Computed properties of NbAsP (P2/c)

NbAsP was derived from NbP2 (C2/m) by making a 2 + 2 superlattice of P and As (010) planes.

How was it computed?
Structure relaxed by r2SCAN in the program VASP. Relaxed separately: PBEsol (GPAW), the machine-learned potential PET-MAD-S 1.6 and TM (VASP).

Computing times, on virtual CPUs of a shared Intel Xeon server
Method | k-points | One run
r2SCAN (VASP) | 3×3×3 | not given
PBEsol (GPAW) | 3×3×3 | 7.7 min on 2 CPUs
LAK (VASP) | 3×3×3 | not given
TM (VASP) | 3×3×3 | not given
HSE06 (VASP) | 2×2×2 | not given
PET-MAD-S 1.6 | n/a | under 1 s on 1 CPU
One run is the wall time to compute the 24-atom cell from scratch, at fixed geometry with those k-points, plus any analysis of its bands, orbitals and charges, which differs between methods.

The formation energy's elemental references include orthorhombic P. TM is Tao and Mo's meta-GGA, which comes from an expansion of the density matrix.

What does the calculation predict?
Property | r2SCAN | PBEsol | PET-MAD-S 1.6 | TM
Formation energy (eV/atom) | −0.677 | −0.683 | −0.672 | −0.692
Volume per atom (Å³) | 17.12 | 16.66 | 17.27 | 16.72
Bulk modulus (GPa) | n/a | n/a | 116 | n/a

It has no band gap in r2SCAN.

What is known of its stability?
At 0 K, PET-MAD-S 1.6 finds no imaginary vibration in a supercell of 48 atoms.

Where are the atoms?
data_NbAsP
_symmetry_space_group_name_H-M 'P2/c'
_symmetry_Int_Tables_number 13
_cell_length_a 7.693
_cell_length_b 6.72
_cell_length_c 9.119
_cell_angle_alpha 90
_cell_angle_beta 119.35
_cell_angle_gamma 90
loop_
_atom_site_label
_atom_site_fract_x
_atom_site_fract_y
_atom_site_fract_z
As1 0.4713 0.3727 0.1089
P1 0.4732 0.1234 0.6173
As2 0.1055 0.6266 0.1551
P2 0.0995 0.1238 0.1548
Nb1 0.1973 0.3672 0.408
Nb2 0.2 0.117 0.9097